Relaxed structures: CdPtF6

One point defect at a time was put into CdPtF6: Pt vacancy; Cd interstitial; Pt interstitial. The perfect cell has 32 atoms. Its lattice was held, and the atoms relaxed.

A neutral Pt vacancy in CdPtF6 (R-3), 32-atom cell, spin-polarized, relaxed in PBE (GPAW):
{"group": "R-3", "cell": {"a": 10.6, "c": 14.641}, "sites": [["Cd", "3a", 0, 0, 0], ["Cd", "9e", 0, 0.5, 0], ["F", "18f", 0.0069, 0.3247, 0.9002], ["F", "18f", 0.007, 0.8195, 0.5962], ["F", "18f", 0.0214, 0.8355, 0.914], ["F", "18f", 0.0315, 0.1796, 0.7553], ["Pt", "9d", 0, 0.5, 0.5]]}

A neutral Cd interstitial in CdPtF6 (R-3), 32-atom cell, relaxed in PBE (GPAW):
33
Lattice="5.2998 3.0599 -4.8803 -5.2998 3.0599 -4.8803 0 6.1197 4.8803" pbc="T T T"
F 1.228 6.146 -7.87
F 0.743 7.974 -6.153
F -1.957 5.852 -6.125
F 0.674 4.277 -5.87
Cd 2.614 4.449 -5.064
Cd -2.6 7.648 -4.925
Cd 0.224 11.842 -4.859
F 1.717 6.263 -3.815
F -3.736 6.045 -3.75
F -0.698 7.615 -3.711
F 4.388 4.605 -3.639
F -0.744 4.846 -3.61
F 1.77 2.858 -3.522
F -1.135 10.532 -3.511
Pt -2.405 2.059 -3.02
Pt 0.14 6.249 -2.585
F -4.454 7.522 -1.718
F -1.758 3.216 -1.491
F 0.954 4.869 -1.459
F 3.66 6.091 -1.492
F 0.948 7.651 -1.485
F -1.386 6.363 -1.394
F -2.095 9.15 -1.285
F 0.991 1.416 -1.227
F 3.691 8.951 -1.018
Cd -2.615 4.953 -0.182
Cd -0.307 8.866 0.103
F -3.274 6.961 0.572
F -0.829 4.269 0.954
F 1.814 6.204 1.242
F -0.72 7.176 1.544
Pt -0.049 3.021 2.245
Pt 2.556 7.54 2.475

A neutral Pt interstitial in CdPtF6 (R-3), 32-atom cell, relaxed in PBE (GPAW):
33
Lattice="5.2998 3.0599 -4.8803 -5.2998 3.0599 -4.8803 0 6.1197 4.8803" pbc="T T T"
Pt 2.426 4.705 -7.142
F -1.88 5.971 -6.242
F 0.72 4.639 -6.134
F 0.949 7.906 -5.856
Cd -2.646 7.61 -4.852
Cd -0.446 3.185 -4.804
Cd 2.817 7.801 -4.528
F 2.063 3.075 -3.891
F -1.143 10.625 -3.769
F -3.308 3.156 -3.64
F 1.673 9.597 -3.609
F -3.416 5.938 -3.503
F 1.501 6.283 -3.483
F -0.815 4.85 -3.418
F -0.948 7.634 -3.393
F 4.794 4.36 -3.338
F 3.859 8.4 -2.512
Pt -5.066 5.925 -2.442
Pt -0.055 6.27 -2.307
F 1.003 1.782 -1.479
F -4.323 7.507 -1.527
F 3.865 5.94 -1.37
F -2.172 9.384 -1.369
F 0.861 4.887 -1.268
F 0.637 7.728 -1.178
F -1.582 6.244 -1.083
F -2.111 2.915 -0.981
Pt 3.06 8.866 -0.824
Cd -4.964 9.212 -0.15
F -0.412 3.821 0.851
F 1.782 6.416 1.095
F -1.169 7.854 1.594
Pt 2.601 7.742 2.289
